Relaxed structures: Cr2B

In Cr2B, a fraction x of the Cr atoms was replaced by V. Every composition used one cell of 6 atoms with 4 of these sites, and the atoms and the lattice relaxed.

Cr2B (I4/mcm), relaxed in optB88-vdW (VASP):
{"group": "I4/mcm", "cell": {"a": 5.123, "c": 4.279}, "sites": [["B", "4a", 0, 0, 0.25], ["Cr", "8h", 0.1655, 0.3346, 0.5]]}

Cr2B (I4/mcm), relaxed in rMS-RPBEl (VASP):
{"group": "I4/mcm", "cell": {"a": 5.109, "c": 4.249}, "sites": [["B", "4a", 0, 0, 0.25], ["Cr", "8h", 0.1656, 0.3344, 0.5]]}

VCr3B2 (Fmm2), relaxed in PBEsol (our DFT code):
{"group": "Fmm2", "cell": {"a": 4.281, "b": 7.283, "c": 7.235}, "sites": [["B", "8b", 0.25, 0.25, 0.2519], ["Cr", "4a", 0, 0, 0.8297], ["Cr", "8c", 0, 0.1682, 0.5011], ["V", "4a", 0, 0, 0.1643]]}

VCr3B2 (Fmm2), relaxed in HSE06 (our DFT code):
{"group": "Fmm2", "cell": {"a": 4.313, "b": 7.245, "c": 7.181}, "sites": [["B", "8b", 0.25, 0.25, 0.2523], ["Cr", "4a", 0, 0, 0.8272], ["Cr", "8c", 0, 0.1688, 0.5021], ["V", "4a", 0, 0, 0.1639]]}

VCrB (Ima2), unstable to distortion according to a learned potential, relaxed in PBEsol (our DFT code):
{"group": "Ima2", "cell": {"a": 4.319, "b": 5.188, "c": 5.181}, "sites": [["B", "4a", 0, 0, 0.2533], ["Cr", "4b", 0.25, 0.6732, 0.0799], ["V", "4b", 0.25, 0.1656, 0.9168]]}

VCrB (Ima2), unstable to distortion according to a learned potential, relaxed in optB88-vdW (VASP):
{"group": "Ima2", "cell": {"a": 4.369, "b": 5.224, "c": 5.217}, "sites": [["B", "4a", 0, 0, 0.2534], ["Cr", "4b", 0.25, 0.6737, 0.0795], ["V", "4b", 0.25, 0.1659, 0.9171]]}

VCrB (Ima2), unstable to distortion according to a learned potential, relaxed in rMS-RPBEl (VASP):
{"group": "Ima2", "cell": {"a": 4.356, "b": 5.222, "c": 5.214}, "sites": [["B", "4a", 0, 0, 0.2536], ["Cr", "4b", 0.25, 0.6744, 0.0792], ["V", "4b", 0.25, 0.1656, 0.9172]]}

VCrB (Ima2), unstable to distortion according to a learned potential, relaxed in HSE06 (our DFT code):
{"group": "Ima2", "cell": {"a": 4.313, "b": 5.186, "c": 5.178}, "sites": [["B", "4a", 0, 0, 0.2531], ["Cr", "4b", 0.25, 0.6765, 0.0768], ["V", "4b", 0.25, 0.1686, 0.92]]}

VCrB (Ima2), unstable to distortion according to a learned potential, relaxed in LDA (SIESTA):
{"group": "Ima2", "cell": {"a": 4.298, "b": 5.153, "c": 5.145}, "sites": [["B", "4a", 0, 0, 0.2539], ["Cr", "4b", 0.25, 0.6734, 0.0801], ["V", "4b", 0.25, 0.1648, 0.9161]]}

V3CrB2 (Fmm2), unstable to distortion according to a learned potential, relaxed in PBEsol (our DFT code):
{"group": "Fmm2", "cell": {"a": 4.35, "b": 7.371, "c": 7.442}, "sites": [["B", "8b", 0.25, 0.25, 0.2487], ["Cr", "4a", 0, 0, 0.1684], ["V", "4a", 0, 0, 0.8358], ["V", "8c", 0, 0.1664, 0.4992]]}

V3CrB2 (Fmm2), unstable to distortion according to a learned potential, relaxed in HSE06 (our DFT code):
{"group": "Fmm2", "cell": {"a": 4.35, "b": 7.378, "c": 7.42}, "sites": [["B", "8b", 0.25, 0.25, 0.2489], ["Cr", "4a", 0, 0, 0.1692], ["V", "4a", 0, 0, 0.8346], ["V", "8c", 0, 0.168, 0.4992]]}

V2B (I4/mcm), unstable to distortion according to a learned potential, relaxed in optB88-vdW (VASP):
{"group": "I4/mcm", "cell": {"a": 5.331, "c": 4.431}, "sites": [["B", "4a", 0, 0, 0.25], ["V", "8h", 0.1645, 0.3355, 0.5]]}

V2B (I4/mcm), unstable to distortion according to a learned potential, relaxed in rMS-RPBEl (VASP):
{"group": "I4/mcm", "cell": {"a": 5.346, "c": 4.425}, "sites": [["B", "4a", 0, 0, 0.25], ["V", "8h", 0.1644, 0.3356, 0.5]]}

V2B (I4/mcm), unstable to distortion according to a learned potential, relaxed in HSE06 (our DFT code):
{"group": "I4/mcm", "cell": {"a": 5.302, "c": 4.363}, "sites": [["B", "4a", 0, 0, 0.25], ["V", "8h", 0.1648, 0.3352, 0.5]]}
